Relaxed structures: CuP4

Films of CuP4 with (010) faces were cut to different thicknesses. Each has the bulk's composition, and bare surfaces. The in-plane lattice was held at the bulk's, and all atoms relaxed.

CuP4 (P21/c), relaxed in r2SCAN:
{"group": "P2_1/c", "cell": {"a": 4.901, "b": 4.916, "c": 7.051, "beta": 98.14}, "sites": [["Cu", "2a", 0, 0, 0], ["P", "4e", 0.2253, 0.1969, 0.7544], ["P", "4e", 0.3921, 0.6321, 0.0922]]}

CuP4 (P21/c), relaxed in PBEsol:
{"group": "P2_1/c", "cell": {"a": 4.843, "b": 4.837, "c": 6.951, "beta": 98.87}, "sites": [["Cu", "2a", 0, 0, 0], ["P", "4e", 0.2206, 0.1967, 0.7534], ["P", "4e", 0.3854, 0.6395, 0.0872]]}

CuP4 (P21/c), relaxed in r2SCAN+D3(BJ)-ATM:
{"group": "P2_1/c", "cell": {"a": 4.873, "b": 4.885, "c": 7.015, "beta": 98.4}, "sites": [["Cu", "2a", 0, 0, 0], ["P", "4e", 0.2243, 0.1963, 0.754], ["P", "4e", 0.3909, 0.6337, 0.0912]]}

The (010) surface of CuP4 (P21/c), 4.8 Å film, relaxed in r2SCAN:
10
Lattice="7.051 0.0454 0 -0.7274 4.8467 0 0 0 17.3215" pbc="T T F"
P 1.316 0.537 6.668
P 6.438 3.39 6.774
Cu 3.26 0.15 7.757
P 4.744 3.811 8.141
P 0.415 1.92 8.207
P 3.941 1.942 9.114
P 1.218 3.788 9.18
Cu 6.785 0.172 9.565
P 2.912 3.367 10.547
P 4.842 0.559 10.653

The (010) surface of CuP4 (P21/c), 4.8 Å film, relaxed in PBEsol:
10
Lattice="6.9507 0.0008 0 -0.7473 4.7854 0 0 0 17.3215" pbc="T T F"
P 1.304 0.514 6.688
P 6.308 3.302 6.77
Cu 3.268 0.111 7.728
P 0.368 1.88 8.224
P 4.634 3.767 8.166
P 3.844 1.88 9.097
P 1.159 3.767 9.155
Cu 6.743 0.111 9.594
P 4.779 0.514 10.633
P 2.833 3.301 10.552

The (010) surface of CuP4 (P21/c), 4.8 Å film, relaxed in r2SCAN+D3(BJ)-ATM:
10
Lattice="7.0158 0.0309 0 -0.7335 4.8179 0 0 0 17.3215" pbc="T T F"
P 1.314 0.533 6.667
P 6.39 3.353 6.77
Cu 3.258 0.137 7.748
P 4.708 3.785 8.145
P 0.403 1.905 8.205
P 3.911 1.921 9.116
P 1.2 3.769 9.177
Cu 6.766 0.153 9.573
P 2.882 3.337 10.552
P 4.822 0.548 10.654

The (010) surface of CuP4 (P21/c), 7.3 Å film, relaxed in r2SCAN:
15
Lattice="7.051 0.0454 0 -0.7274 4.8467 0 0 0 19.7395" pbc="T T F"
P 1.299 0.658 6.648
P 6.166 3.733 6.638
P 0.1 2.038 7.858
Cu 3.217 0.251 7.998
P 4.695 4.142 8.336
P 1.104 3.634 9.045
P 3.969 2.134 9.125
Cu 0 0 9.87
P 2.355 2.758 10.615
P 5.22 1.258 10.695
P 1.629 0.75 11.404
Cu 3.106 4.641 11.741
P 6.224 2.854 11.882
P 0.158 1.159 13.102
P 5.025 4.234 13.092

The (010) surface of CuP4 (P21/c), 7.3 Å film, relaxed in PBEsol:
15
Lattice="6.9507 0.0008 0 -0.7473 4.7854 0 0 0 19.7395" pbc="T T F"
P 6.047 3.596 6.65
P 1.283 0.595 6.677
P 0.043 1.935 7.913
Cu 3.189 0.213 7.987
P 4.596 4.08 8.337
P 1.054 3.574 9.044
P 3.894 2.074 9.112
Cu 0 0 9.87
P 2.31 2.713 10.628
P 5.149 1.212 10.696
P 1.607 0.706 11.402
P 6.161 2.852 11.826
Cu 3.015 4.573 11.753
P 0.156 1.19 13.09
P 4.92 4.191 13.063

The (010) surface of CuP4 (P21/c), 7.3 Å film, relaxed in r2SCAN+D3(BJ)-ATM:
15
Lattice="7.0158 0.0309 0 -0.7335 4.8179 0 0 0 19.7395" pbc="T T F"
P 6.123 3.678 6.644
P 1.294 0.642 6.651
P 0.092 2.009 7.871
Cu 3.207 0.239 7.995
P 4.662 4.108 8.337
P 1.09 3.608 9.049
P 3.942 2.111 9.123
Cu 0 0 9.87
P 2.34 2.738 10.616
P 5.192 1.241 10.691
P 1.621 0.74 11.402
Cu 3.076 4.61 11.745
P 6.19 2.84 11.869
P 0.16 1.171 13.096
P 4.988 4.207 13.088

The (010) surface of CuP4 (P21/c), 9.7 Å film, relaxed in r2SCAN:
20
Lattice="7.051 0.0454 0 -0.7274 4.8467 0 0 0 22.1575" pbc="T T F"
P 1.366 0.599 6.648
P 6.226 3.695 6.635
P 0.135 1.976 7.829
Cu 3.285 0.168 7.978
P 4.789 4.026 8.378
P 1.123 3.574 8.996
P 4.113 1.997 9.101
Cu -0.684 4.573 10.152
P 2.509 2.813 10.444
P 5.23 1.016 10.789
P 1.705 0.993 11.368
P 6.035 2.836 11.714
Cu 2.842 4.596 12.005
P 0.588 1.975 13.057
P 4.648 3.597 13.161
P 1.264 4.003 13.78
Cu 6.81 0.191 14.18
P 3.66 1.999 14.329
P 4.891 0.622 15.509
P 2.701 3.672 15.522

The (010) surface of CuP4 (P21/c), 9.7 Å film, relaxed in PBEsol:
20
Lattice="6.9507 0.0008 0 -0.7473 4.7854 0 0 0 22.1575" pbc="T T F"
P 1.356 0.562 6.698
P 6.114 3.586 6.652
P 0.068 1.889 7.894
Cu 3.267 0.141 7.991
P 4.707 3.993 8.39
P 1.065 3.529 9.007
P 4.053 1.956 9.101
Cu -0.701 4.531 10.154
P 2.47 2.787 10.462
P 5.143 0.958 10.798
P 1.668 0.958 11.359
P 5.946 2.787 11.696
Cu 2.774 4.531 12.004
P 0.578 1.955 13.057
P 4.54 3.53 13.15
P 1.231 3.992 13.767
Cu 6.743 0.141 14.167
P 3.544 1.89 14.264
P 4.831 0.562 15.46
P 2.639 3.585 15.505

The (010) surface of CuP4 (P21/c), 9.7 Å film, relaxed in r2SCAN+D3(BJ)-ATM:
20
Lattice="7.0158 0.0309 0 -0.7335 4.8179 0 0 0 22.1575" pbc="T T F"
P 6.186 3.646 6.645
P 1.362 0.591 6.658
P 0.125 1.95 7.849
Cu 3.276 0.16 7.982
P 4.759 3.999 8.382
P 1.108 3.554 9.005
P 4.085 1.979 9.106
Cu -0.689 4.554 10.152
P 2.493 2.797 10.451
P 5.199 0.998 10.79
P 1.691 0.982 11.367
P 6.001 2.813 11.706
Cu 2.819 4.57 12.006
P 0.577 1.964 13.051
P 4.616 3.569 13.153
P 1.251 3.983 13.776
Cu 6.784 0.176 14.176
P 3.633 1.966 14.309
P 4.87 0.606 15.5
P 2.678 3.631 15.513
